Relaxed structures: SiSn

One point defect at a time was put into SiSn: Sn vacancy; Si-on-Sn antisite; Sn interstitial. The perfect cell has 32 atoms. Its lattice was held, and the atoms relaxed.

A neutral Sn vacancy in SiSn (F-43m), 32-atom cell, spin-polarized, relaxed in PBEsol:
{"group": "I-43m", "cell": {"a": 11.993}, "sites": [["Si", "8c", 0.0908, 0.0908, 0.0908], ["Si", "24g", 0.1263, 0.3717, 0.3717], ["Sn", "6b", 0, 0, 0.5], ["Sn", "24g", 0.0042, 0.24, 0.24]]}

A neutral Si-on-Sn antisite in SiSn (F-43m), 32-atom cell, relaxed in PBEsol:
{"group": "I-43m", "cell": {"a": 11.993}, "sites": [["Si", "2a", 0, 0, 0], ["Si", "8c", 0.116, 0.116, 0.116], ["Si", "24g", 0.1247, 0.3735, 0.3735], ["Sn", "6b", 0, 0, 0.5], ["Sn", "24g", 0.0004, 0.2471, 0.7529]]}

A neutral Sn interstitial in SiSn (F-43m), 32-atom cell, relaxed in PBEsol:
33
Lattice="5.9964 5.9964 5.9964 5.9964 -5.9964 -5.9964 5.9964 5.9964 -5.9964" pbc="T T T"
Si 8.99 0.037 -8.98
Sn 10.507 1.567 -7.546
Si 11.961 -0.003 -6.04
Si 9.002 3.029 -6.018
Si 14.994 3.03 -6.04
Sn 7.471 -4.473 -4.743
Sn 7.542 1.442 -4.588
Sn 10.424 -1.463 -4.525
Sn 10.405 4.586 -4.484
Sn 16.454 4.567 -4.525
Si 5.971 -2.973 -3.16
Si 5.945 2.918 -3.179
Si 12.004 2.987 -3.171
Si 8.957 0.004 -2.984
Sn 8.012 6.979 -2.066
Si 9.976 5.015 -1.92
Sn 4.521 1.497 -1.554
Sn 10.55 1.499 -1.614
Sn 13.492 4.441 -1.614
Sn 7.428 -1.513 -1.549
Sn 7.308 4.218 -1.446
Sn 10.773 7.683 -1.446
Si 3.032 3.031 -0.106
Si 9.083 2.966 -0.058
Si 12.025 5.908 -0.058
Si 5.966 -0.008 -0.022
Sn 7.553 1.452 1.408
Sn 7.537 7.454 1.438
Sn 10.429 4.562 1.48
Si 6.076 3.05 2.817
Si 8.973 6.018 3.001
Sn 7.497 4.474 4.442
Si 5.963 5.963 5.891
